Gd3Ni4Si4 (Immm)

The starting structure is that of Er3Cu4Si4 (Immm), with Er replaced by Gd, and Cu replaced by Ni.

VASP relaxed the atoms and the lattice in PBE+U, with PBE PAW potentials (Si, Ni_pv, Gd), a 520 eV cutoff, Gaussian smearing of 0.1 eV, U = 6 eV on Gd f and 7×7×7 k-points along the computed cell's own vectors. The spins are collinear and spin–orbit coupling is left out, so no moment has an orbital part. An atom's moment is the part within a sphere round it, so the atoms' moments needn't add up to the cell's. In a test, a search of spin orders like the one below ended with antiparallel spins for three in four known antiferromagnets, and with parallel ones for seven in eight ferromagnets.

Computing times, on virtual CPUs of a shared server
Method | k-points | Work | Runs | Total CPU time
PBE+U (VASP) | 7×7×7 | 1 cell of 11 atoms, relaxed | 5 | 64 h
A total includes any relaxation, mostly from another method's geometry, and further runs for band edges, spin states, other properties or references, whose cells and meshes can differ.

The PBE+U formation energy is against the pure elements, each relaxed by the same method, and has no fitted corrections. In a test on known compounds, such values lay typically 0.05 eV per atom from measured enthalpies, and over 0.18 in one case of ten. It doesn't show whether the crystal is stable against other compounds.

The crystal is orthorhombic (Immm). Its 11-atom cell in extended XYZ format, in Å:
11
Lattice="-4.0768 0 0 0 6.5983 0 2.0384 -3.2992 -6.7187" pbc="T T T"
Si 0 5.364 0
Si 0 1.235 0
Si -2.038 3.299 -2.921
Si 0 0 -3.798
Ni 0 4.589 -2.382
Ni -2.038 1.29 -4.337
Ni 0 2.009 -2.382
Ni -2.038 -1.29 -4.337
Gd -2.038 0 -1.735
Gd 0 3.299 -4.983
Gd -2.038 3.299 0

Spin moments in μB, in the same order of atoms:
PBE+U: −0.02 −0.02 0.00 0.00 0.02 0.02 0.02 0.02 6.90 6.90 6.93

Property | Method and value
Net spin moment of the 11-atom cell | PBE+U gives 21.73 μB
Formation energy | PBE+U gives −0.713 eV/atom
Volume | PBE+U gives 16.43 Å³ per atom

In PBE+U the state given has parallel spins, and no gap or one of under 0.1 eV. Its spins started with sizes of 1.5 μB on Ni and 7 μB on Gd. The crystal was first relaxed from a start with the spin of Gd opposed to those of the 3d metals, and two other patterns of signs were then tried at that geometry. The first state is the one given. The nearest other had antiparallel spins that cancel, and lay within 1 meV per atom of Gd of it, above or below. So small a difference leaves the true order open. The relaxation kept the symmetry of the atoms and their starting spins. Any distortions of under 0.02 Å were then averaged out.